Relaxed structures: VW2CN2

One point defect at a time was put into VW2CN2: C vacancy; O interstitial. The perfect cell has 24 atoms. Its lattice was held, and the atoms relaxed.

VW2CN2 (P3m1), relaxed in r2SCAN (VASP):
{"group": "P3m1", "cell": {"a": 2.859, "c": 8.337}, "sites": [["C", "1a", 0, 0, 0.6616], ["N", "1a", 0, 0, 0.0025], ["N", "1a", 0, 0, 0.336], ["V", "1b", "1/3", "2/3", 0.5013], ["W", "1b", "1/3", "2/3", 0.1721], ["W", "1b", "1/3", "2/3", 0.8265]]}

A neutral C vacancy in VW2CN2 (P3m1), 24-atom cell, relaxed in r2SCAN (VASP):
{"group": "P3m1", "cell": {"a": 5.719, "c": 8.337}, "sites": [["C", "3d", 0.5012, 0.0024, 0.3386], ["N", "1a", 0, 0, 0.0004], ["N", "1a", 0, 0, 0.6546], ["N", "3d", 0.0011, 0.5006, 0.6659], ["N", "3d", 0.5003, 0.0006, 0.9947], ["V", "1c", "2/3", "1/3", 0.498], ["V", "3d", 0.1703, 0.3406, 0.4991], ["W", "1c", "2/3", "1/3", 0.1747], ["W", "1c", "2/3", "1/3", 0.8283], ["W", "3d", 0.166, 0.3319, 0.8279], ["W", "3d", 0.1667, 0.3335, 0.1755]]}

A neutral C vacancy in VW2CN2 (P3m1), 24-atom cell, relaxed in PBEsol (VASP):
{"group": "P3m1", "cell": {"a": 5.688, "c": 8.289}, "sites": [["C", "3d", 0.501, 0.002, 0.3394], ["N", "1a", 0, 0, 0.0015], ["N", "1a", 0, 0, 0.6529], ["N", "3d", 0.0013, 0.5007, 0.6637], ["N", "3d", 0.5001, 0.0002, 0.9955], ["V", "1c", "2/3", "1/3", 0.4995], ["V", "3d", 0.1699, 0.3399, 0.5008], ["W", "1c", "2/3", "1/3", 0.1741], ["W", "1c", "2/3", "1/3", 0.8283], ["W", "3d", 0.1659, 0.3318, 0.8278], ["W", "3d", 0.1668, 0.3335, 0.1743]]}

A neutral O interstitial in VW2CN2 (P3m1), 24-atom cell, relaxed in r2SCAN (VASP):
{"group": "P3m1", "cell": {"a": 5.719, "c": 8.337}, "sites": [["C", "1a", 0, 0, 0.4232], ["C", "3d", 0.0025, 0.5012, 0.3369], ["N", "1a", 0, 0, 0.6774], ["N", "1a", 0, 0, 0.9895], ["N", "3d", 0.5004, 0.0008, 0.9938], ["N", "3d", 0.5016, 0.0032, 0.6663], ["O", "1a", 0, 0, 0.2659], ["V", "1c", "2/3", "1/3", 0.4947], ["V", "3d", 0.175, 0.35, 0.5111], ["W", "1c", "2/3", "1/3", 0.1708], ["W", "1c", "2/3", "1/3", 0.8238], ["W", "3d", 0.1677, 0.3353, 0.8285], ["W", "3d", 0.1777, 0.3554, 0.1615]]}

A neutral O interstitial in VW2CN2 (P3m1), 24-atom cell, relaxed in PBEsol (VASP):
{"group": "P3m1", "cell": {"a": 5.688, "c": 8.289}, "sites": [["C", "1a", 0, 0, 0.4238], ["C", "3d", 0.0029, 0.5015, 0.3377], ["N", "1a", 0, 0, 0.6754], ["N", "1a", 0, 0, 0.9901], ["N", "3d", 0.5004, 0.0008, 0.9939], ["N", "3d", 0.5019, 0.0038, 0.6649], ["O", "1a", 0, 0, 0.2663], ["V", "1c", "2/3", "1/3", 0.4961], ["V", "3d", 0.1754, 0.3508, 0.5116], ["W", "1c", "2/3", "1/3", 0.1707], ["W", "1c", "2/3", "1/3", 0.8241], ["W", "3d", 0.1675, 0.3351, 0.8282], ["W", "3d", 0.1772, 0.3544, 0.1613]]}
